Relaxed structures: InGa3Al2P6

In InGa3Al2P6, every Al atom was replaced by B, Sb or Tl. Each began in the structure of InGa3Al2P6, and the atoms and the lattice relaxed within its symmetry.

InGa3Sb2P6 (P-4m2), held on the lattice of InGa3Al2P6, relaxed in PBEsol (VASP):
{"group": "P-4m2", "cell": {"a": 3.903, "c": 16.584}, "sites": [["Ga", "1a", 0, 0, 0], ["Ga", "2e", 0, 0, 0.3413], ["In", "1c", 0.5, 0.5, 0.5], ["P", "2g", 0, 0.5, 0.2695], ["P", "2g", 0, 0.5, 0.5874], ["P", "2g", 0, 0.5, 0.9298], ["Sb", "2f", 0.5, 0.5, 0.1702]]}
